Relaxed structures: Ca2Pd6Si

Films of Ca2Pd6Si with (0001) faces were cut to different thicknesses. Each has the bulk's composition, and bare surfaces. Indices refer to the conventional cell of the ordered crystal (R-3m). On the cubic axes of the simpler crystal in which Ca and Pd aren't told apart, (0001) is of the type {111}. The in-plane lattice was held at the bulk's, and all atoms relaxed.

Ca2Pd6Si (R-3m), relaxed in r2SCAN:
{"group": "R-3m", "cell": {"a": 5.831, "c": 16.014}, "sites": [["Ca", "6c", 0, 0, 0.2634], ["Pd", "18h", 0.0103, 0.5052, 0.2363], ["Si", "3a", 0, 0, 0]]}

The (0001) surface of Ca2Pd6Si (R-3m), 5.0 Å film, relaxed in PBEsol:
9
Lattice="5.9232 0 0 -2.9616 5.1296 0 0 0 15.8036" pbc="T T F"
Pd -1.412 2.604 6.43
Pd 1.412 2.604 6.43
Pd 0 5.051 6.43
Ca 0 0 6.843
Si 2.962 1.71 7.902
Ca 0 3.42 8.96
Pd 1.412 0.815 9.373
Pd 4.511 0.815 9.373
Pd 2.962 3.499 9.373

The (0001) surface of Ca2Pd6Si (R-3m), 5.0 Å film, relaxed in r2SCAN:
9
Lattice="5.83 0 0 -2.915 5.0489 0 0 0 15.8036" pbc="T T F"
Pd -1.432 2.539 6.29
Pd 1.432 2.539 6.29
Pd 0 5.019 6.29
Ca 0 0 6.968
Si 2.915 1.683 7.902
Ca 0 3.366 8.835
Pd 1.432 0.827 9.514
Pd 4.398 0.827 9.514
Pd 2.915 3.396 9.514

The (0001) surface of Ca2Pd6Si (R-3m), 10.1 Å film, relaxed in PBEsol:
18
Lattice="5.9232 0 0 -2.9616 5.1296 0 0 0 20.8524" pbc="T T F"
Pd -1.379 2.624 6.49
Pd 1.379 2.624 6.49
Pd 0 5.012 6.49
Ca 0 0 6.657
Si 2.962 1.71 7.852
Ca 0 3.42 9.018
Pd 1.404 0.81 9.31
Pd 4.52 0.81 9.31
Pd 2.962 3.509 9.31
Pd 0 1.621 11.543
Pd -1.558 4.319 11.543
Pd 1.558 4.319 11.543
Ca 2.962 1.71 11.834
Si 0 3.42 13.001
Ca 0 0 14.196
Pd 2.962 0.118 14.362
Pd 1.583 2.506 14.362
Pd 4.341 2.506 14.362

The (0001) surface of Ca2Pd6Si (R-3m), 10.1 Å film, relaxed in r2SCAN:
18
Lattice="5.83 0 0 -2.915 5.0489 0 0 0 20.8524" pbc="T T F"
Pd -1.414 2.549 6.141
Pd 1.414 2.549 6.141
Pd 0 4.999 6.141
Ca 0 0 6.707
Si 2.915 1.683 7.689
Ca 0 3.366 8.737
Pd 1.44 0.831 9.328
Pd 4.39 0.831 9.328
Pd 2.915 3.386 9.328
Pd 0 1.663 11.525
Pd -1.475 4.218 11.525
Pd 1.475 4.218 11.525
Ca 2.915 1.683 12.115
Si 0 3.366 13.164
Ca 0 0 14.145
Pd 2.915 0.05 14.711
Pd 1.501 2.5 14.711
Pd 4.329 2.5 14.711

The (0001) surface of Ca2Pd6Si (R-3m), 15.1 Å film, relaxed in PBEsol:
27
Lattice="5.9232 0 0 -2.9616 5.1296 0 0 0 25.9012" pbc="T T F"
Pd -1.366 2.631 6.541
Pd 1.366 2.631 6.541
Pd 0 4.997 6.541
Ca 0 0 6.623
Si 2.962 1.71 7.866
Ca 0 3.42 9.059
Pd 1.39 0.803 9.294
Pd 4.533 0.803 9.294
Pd 2.962 3.524 9.294
Pd 0 1.61 11.54
Pd -1.567 4.324 11.54
Pd 1.567 4.324 11.54
Ca 2.962 1.71 11.764
Si 0 3.42 12.951
Ca 0 0 14.137
Pd 2.962 0.1 14.361
Pd 1.567 2.515 14.361
Pd 4.356 2.515 14.361
Pd 1.571 0.907 16.607
Pd 4.352 0.907 16.607
Pd 2.962 3.315 16.607
Ca 0 3.42 16.843
Si 0 0 18.036
Ca 2.962 1.71 19.279
Pd 0 1.842 19.36
Pd -1.366 4.209 19.36
Pd 1.366 4.209 19.36

The (0001) surface of Ca2Pd6Si (R-3m), 15.1 Å film, relaxed in r2SCAN:
27
Lattice="5.83 0 0 -2.915 5.0489 0 0 0 25.9012" pbc="T T F"
Pd -1.414 2.55 5.983
Pd 1.414 2.55 5.983
Pd 0 4.998 5.983
Ca 0 0 6.552
Si 2.915 1.683 7.525
Ca 0 3.366 8.594
Pd 1.437 0.83 9.165
Pd 4.393 0.83 9.165
Pd 2.915 3.39 9.165
Pd 0 1.644 11.374
Pd -1.492 4.227 11.374
Pd 1.492 4.227 11.374
Ca 2.915 1.683 11.863
Si 0 3.366 12.951
Ca 0 0 14.038
Pd 2.915 0.039 14.527
Pd 1.492 2.505 14.527
Pd 4.338 2.505 14.527
Pd 1.478 0.853 16.736
Pd 4.352 0.853 16.736
Pd 2.915 3.342 16.736
Ca 0 3.366 17.307
Si 0 0 18.377
Ca 2.915 1.683 19.349
Pd 0 1.733 19.918
Pd -1.414 4.182 19.918
Pd 1.414 4.182 19.918

The (0001) surface of Ca2Pd6Si (R-3m), 20.2 Å film, relaxed in PBEsol:
36
Lattice="5.9232 0 0 -2.9616 5.1296 0 0 0 30.95" pbc="T T F"
Ca 0 0 6.625
Pd -1.364 2.632 6.559
Pd 1.364 2.632 6.559
Pd 0 4.994 6.559
Si 2.962 1.71 7.875
Ca 0 3.42 9.072
Pd 1.389 0.802 9.3
Pd 4.535 0.802 9.3
Pd 2.962 3.526 9.3
Pd 0 1.609 11.545
Pd -1.568 4.325 11.545
Pd 1.568 4.325 11.545
Ca 2.962 1.71 11.759
Si 0 3.42 12.949
Ca 0 0 14.135
Pd 2.962 0.103 14.354
Pd 1.57 2.513 14.354
Pd 4.353 2.513 14.354
Pd 1.57 0.907 16.596
Pd 4.353 0.907 16.596
Pd 2.962 3.316 16.596
Ca 0 3.42 16.815
Si 0 0 18.001
Ca 2.962 1.71 19.191
Pd 0 1.811 19.405
Pd -1.393 4.224 19.405
Pd 1.393 4.224 19.405
Pd -1.389 2.618 21.65
Pd 1.389 2.618 21.65
Pd 0 5.023 21.65
Ca 0 0 21.878
Si 2.962 1.71 23.075
Ca 0 3.42 24.325
Pd 1.364 0.787 24.391
Pd 4.559 0.787 24.391
Pd 2.962 3.555 24.391
